Relaxed structures: KO3Cl

Films of KO3Cl with (010) faces were cut to different thicknesses. Each has the bulk's composition, and bare surfaces. The in-plane lattice was held at the bulk's, and all atoms relaxed.

KO3Cl (P21/m), relaxed in r2SCAN (VASP):
{"group": "P2_1/m", "cell": {"a": 4.636, "b": 5.561, "c": 6.875, "beta": 107.85}, "sites": [["Cl", "2e", 0.0531, 0.75, 0.1723], ["K", "2e", 0.3507, 0.75, 0.709], ["O", "2e", 0.2837, 0.25, 0.8823], ["O", "4f", 0.1615, 0.5351, 0.3036]]}

KO3Cl (P21/m), relaxed in PBEsol (Quantum ESPRESSO):
{"group": "P2_1/m", "cell": {"a": 4.632, "b": 5.587, "c": 7.023, "beta": 108.89}, "sites": [["Cl", "2e", 0.0502, 0.75, 0.176], ["K", "2e", 0.3556, 0.75, 0.7073], ["O", "2e", 0.2917, 0.25, 0.8864], ["O", "4f", 0.1574, 0.5343, 0.3078]]}

KO3Cl (P21/m), relaxed in LDA (CP2K):
{"group": "P2_1/m", "cell": {"a": 4.518, "b": 5.432, "c": 6.651, "beta": 107.45}, "sites": [["Cl", "2e", 0.0534, 0.75, 0.1708], ["K", "2e", 0.3483, 0.75, 0.7093], ["O", "2e", 0.2946, 0.25, 0.8839], ["O", "4f", 0.1655, 0.5278, 0.307]]}

The (010) surface of KO3Cl (P21/m), 5.6 Å film, relaxed in r2SCAN (VASP):
10
Lattice="4.6336 0.0688 0 -2.2031 6.5139 0 0 0 18.2031" pbc="T T F"
O -0.831 2.696 6.563
Cl -0.402 1.508 7.318
O 3.025 0.749 7.594
K 0.125 4.756 8.065
O 0.06 2.003 8.666
O 2.37 4.58 9.537
K 2.305 1.827 10.138
O -0.594 5.834 10.609
Cl 2.832 5.075 10.886
O 3.261 3.886 11.64

The (010) surface of KO3Cl (P21/m), 5.6 Å film, relaxed in PBEsol (Quantum ESPRESSO):
10
Lattice="4.6317 0.0089 0 -2.2883 6.6403 0 0 0 18.2031" pbc="T T F"
O -0.875 2.764 6.568
Cl -0.431 1.563 7.319
O 2.996 0.714 7.584
K 0.082 4.817 8.093
O 0.017 2.06 8.686
O 2.326 4.589 9.517
K 2.262 1.832 10.11
O -0.653 5.935 10.619
Cl 2.775 5.086 10.884
O 3.218 3.885 11.635

The (010) surface of KO3Cl (P21/m), 5.6 Å film, relaxed in LDA (CP2K):
10
Lattice="4.5176 0.0888 0 -2.1168 6.3027 0 0 0 18.2031" pbc="T T F"
O -0.313 2.335 6.568
Cl -0.225 1.267 7.588
O 2.924 0.754 7.769
K 0.099 4.562 7.961
O 0.08 1.956 8.913
O 2.321 4.435 9.29
K 2.302 1.829 10.242
O -0.523 5.637 10.434
Cl 2.626 5.124 10.615
O 2.714 4.057 11.635

The (010) surface of KO3Cl (P21/m), 8.4 Å film, relaxed in r2SCAN (VASP):
15
Lattice="4.6336 0.0688 0 -2.2031 6.5139 0 0 0 21.0017" pbc="T T F"
O -0.489 2.328 6.595
Cl -0.193 1.268 7.576
O 3.166 0.624 7.875
K 0.17 4.6 7.878
O 0.197 1.953 8.854
O 2.449 4.52 9.308
K 2.46 1.826 10.501
Cl 2.668 5.388 10.501
O -0.519 5.669 10.501
O 2.449 4.52 11.693
O 0.197 1.953 12.148
O 3.166 0.624 13.127
K 0.17 4.6 13.123
Cl -0.193 1.268 13.426
O -0.489 2.328 14.407

The (010) surface of KO3Cl (P21/m), 8.4 Å film, relaxed in PBEsol (Quantum ESPRESSO):
15
Lattice="4.6317 0.0089 0 -2.2883 6.6403 0 0 0 21.0017" pbc="T T F"
O -0.611 2.433 6.608
Cl -0.232 1.338 7.542
O 3.163 0.549 7.844
K 0.151 4.647 7.898
O 0.16 1.997 8.849
O 2.427 4.516 9.299
K 2.425 1.806 10.501
Cl 2.636 5.395 10.501
O -0.544 5.762 10.501
O 2.427 4.516 11.703
O 0.16 1.997 12.153
K 0.151 4.647 13.103
O 3.163 0.549 13.157
Cl -0.232 1.338 13.46
O -0.611 2.433 14.394

The (010) surface of KO3Cl (P21/m), 8.4 Å film, relaxed in LDA (CP2K):
15
Lattice="4.5176 0.0888 0 -2.1168 6.3027 0 0 0 21.0017" pbc="T T F"
O -0.383 2.247 6.645
Cl -0.171 1.2 7.676
K 0.166 4.458 7.941
O 3.021 0.63 7.953
O 0.2 1.911 8.962
O 2.391 4.381 9.297
K 2.41 1.79 10.501
Cl 2.616 5.255 10.501
O -0.439 5.507 10.501
O 2.391 4.381 11.705
O 0.2 1.911 12.039
O 3.021 0.63 13.049
K 0.166 4.458 13.06
Cl -0.171 1.2 13.325
O -0.383 2.247 14.357

The (010) surface of KO3Cl (P21/m), 11.2 Å film, relaxed in r2SCAN (VASP):
20
Lattice="4.6336 0.0688 0 -2.2031 6.5139 0 0 0 23.8003" pbc="T T F"
O -0.624 2.449 6.594
Cl -0.299 1.364 7.537
O 3.072 0.705 7.846
K 0.093 4.685 7.917
O 0.114 2.019 8.826
O 2.382 4.592 9.335
K 2.373 1.918 10.44
Cl 2.574 5.456 10.54
O -0.617 5.753 10.561
O 2.334 4.592 11.723
O 0.097 1.99 12.077
O 3.047 0.829 13.239
Cl -0.143 1.126 13.26
K 0.057 4.665 13.361
O 0.049 1.991 14.465
O 2.317 4.564 14.974
K 2.338 1.898 15.883
O -0.641 5.878 15.954
Cl 2.73 5.218 16.263
O 3.054 4.134 17.207

The (010) surface of KO3Cl (P21/m), 11.2 Å film, relaxed in PBEsol (Quantum ESPRESSO):
20
Lattice="4.6317 0.0089 0 -2.2883 6.6403 0 0 0 23.8003" pbc="T T F"
O -0.785 2.61 6.593
Cl -0.371 1.485 7.473
O 3.039 0.676 7.785
K 0.042 4.777 7.952
O 0.053 2.102 8.792
O 2.325 4.614 9.353
K 2.31 1.933 10.392
Cl 2.522 5.489 10.567
O -0.664 5.88 10.562
O 2.316 4.611 11.762
O 0.028 2.038 12.038
O 3.007 0.769 13.238
Cl -0.178 1.16 13.234
K 0.034 4.717 13.408
O 0.018 2.035 14.447
O 2.291 4.548 15.008
K 2.301 1.872 15.848
O -0.696 5.973 16.016
Cl 2.715 5.164 16.327
O 3.128 4.039 17.207

The (010) surface of KO3Cl (P21/m), 11.2 Å film, relaxed in LDA (CP2K):
20
Lattice="4.5176 0.0888 0 -2.1168 6.3027 0 0 0 23.8003" pbc="T T F"
O -0.45 2.346 6.68
Cl -0.243 1.293 7.705
O 2.946 0.728 7.981
K 0.097 4.554 8.003
O 0.131 1.996 8.995
O 2.331 4.453 9.34
K 2.339 1.879 10.496
Cl 2.528 5.318 10.562
O -0.531 5.592 10.583
O 2.283 4.441 11.751
O 0.118 1.951 12.049
O 2.932 0.8 13.218
Cl -0.127 1.073 13.239
K 0.062 4.512 13.304
O 0.07 1.939 14.46
O 2.27 4.395 14.805
K 2.304 1.838 15.797
O -0.545 5.663 15.819
Cl 2.644 5.099 16.095
O 2.851 4.045 17.12
